Computed properties of LiHf2Cl6 (P-31m)

LiHf2Cl6 was modelled from NaTi2Cl6 (P-31m) by replacing Ti by Hf, then replacing Na by Li.

The geometry is from r2SCAN (our DFT code, 500 eV cutoff) under symmetry constraints. Values from the hybrid HSE06 (our DFT code), PBEsol (VASP) and the machine-learned potential PET-OMat-S follow a separate relaxation.

Computing times, on virtual CPUs of a shared AMD EPYC server
Method | k-points | One run
r2SCAN (our DFT code) | 6×6×5 | 47 s on 1 CPU
r2SCAN (VASP) | 6×6×5 | not given
PBEsol (VASP) | 6×6×5 | not given
v2-sregTM (VASP) | 6×6×5 | not given
r2SCAN (our DFT code, second run) | 6×6×5 | 52 s on 1 CPU
HSE06 (our DFT code) | 6×6×5 | 54 s on 6 CPUs
PET-OMat-S | n/a | under 1 s on 1 CPU
One run is the wall time to compute the 9-atom cell from scratch, at fixed geometry with those k-points, plus any analysis of its bands, orbitals and charges, which differs between methods.

A machine-learned potential finds that this structure, once disturbed, distorts and gains at least 30 meV per atom. HSE06 tends to make a metal's bands too wide and its moments too large, so a GGA is often nearer to measurement. The density of states is a broadened average over interpolated bands, and can be 20% or more from the value at the Fermi level itself.

The crystal is trigonal (P-31m). Its primitive cell in extended XYZ format, in Å:
9
Lattice="5.9952 0 0 -2.9976 5.192 0 0 0 6.2442" pbc="T T T"
Li 0 0 0
Cl 1.96 0 1.581
Cl 4.036 0 4.664
Cl -0.98 1.697 1.581
Cl -2.018 3.495 4.664
Cl 2.018 3.495 1.581
Cl 0.98 1.697 4.664
Hf 0 3.461 3.122
Hf 2.998 1.731 3.122

Formation energy (eV/atom): r2SCAN gives −1.752, HSE06 gives −1.580, PBEsol gives −1.600, PET-OMat-S gives −1.701
Volume per atom (Å³): r2SCAN gives 21.60, HSE06 gives 21.87, PBEsol gives 20.91, PET-OMat-S gives 22.02
Density of states at E_F (states/eV per atom): r2SCAN gives 0.79, HSE06 gives 0.56, PBEsol gives 0.76
Highest phonon at Γ (cm⁻¹): PET-OMat-S gives 296

It has no band gap in r2SCAN, and the states at the Fermi level are mainly Hf d. It has none in HSE06 either.

At 0 K, LDA in our DFT code finds it unstable, with imaginary vibration at the zone centre (down to 88i cm⁻¹).